Computed properties of TaNbSe5 (P4/nmm)

TaNbSe5 was modelled from TaVO5 (P4/n) by replacing V by Nb, then replacing O by Se.

The geometry is from PBEsol (VASP, 520 eV cutoff) under symmetry constraints. Single-point runs followed with the hybrid r2SCAN0 (VASP).

Computing times, on virtual CPUs of a shared AMD EPYC server
Method | k-points | One run
PBEsol (VASP) | 3×3×5 | 4.3 min on 1 CPU
r2SCAN0 (VASP) | 2×2×3 | 5.3 min on 16 CPUs
One run is the wall time to compute the 14-atom cell from scratch, at fixed geometry with those k-points, plus any analysis of its bands, orbitals and charges, which differs between methods.

A machine-learned potential finds that this structure, once disturbed, distorts and gains at least 24 meV per atom. r2SCAN0 is a global hybrid on r2SCAN. r2SCAN0 typically makes a semiconductor's gap 0.7 eV too wide.

The crystal is tetragonal (P4/nmm). Its primitive cell in extended XYZ format, in Å:
14
Lattice="8.8958 0 0 0 8.8958 0 0 0 5.0473" pbc="T T T"
Se 4.448 0 3.983
Se 0 4.448 1.065
Se 2.539 4.448 3.615
Se 1.909 0 1.432
Se 0 6.987 3.615
Se 4.448 6.356 1.432
Se 6.356 4.448 3.615
Se 6.987 0 1.432
Se 0 1.909 3.615
Se 4.448 2.539 1.432
Nb 4.448 4.448 0
Nb 0 0 0
Ta 4.448 0 1.616
Ta 0 4.448 3.431

Ta has 6 Se at 2.37 to 2.68 Å; Nb has 4 Se at 2.39 Å.

Property | Method and value
Band gap (eV) | PBEsol gives 0.00, r2SCAN0 gives 0.50
Formation energy (eV/atom) | PBEsol gives −0.308
Volume per atom (Å³) | PBEsol gives 28.53
Bulk modulus (GPa) | PBEsol gives 47
Shear modulus (GPa) | PBEsol gives 15
Debye temperature from elasticity (K) | PBEsol gives 178
Highest TO phonon at Γ (cm⁻¹) | PBEsol gives 331

It has no band gap in PBEsol. r2SCAN in the program VASP has no result, as it relaxes the crystal to another structure. MS-B86bl in the program VASP has no result, as its relaxation didn't settle in 14 steps.

At 0 K, PBEsol finds it unstable, with imaginary vibration at the zone centre (down to 40i cm⁻¹).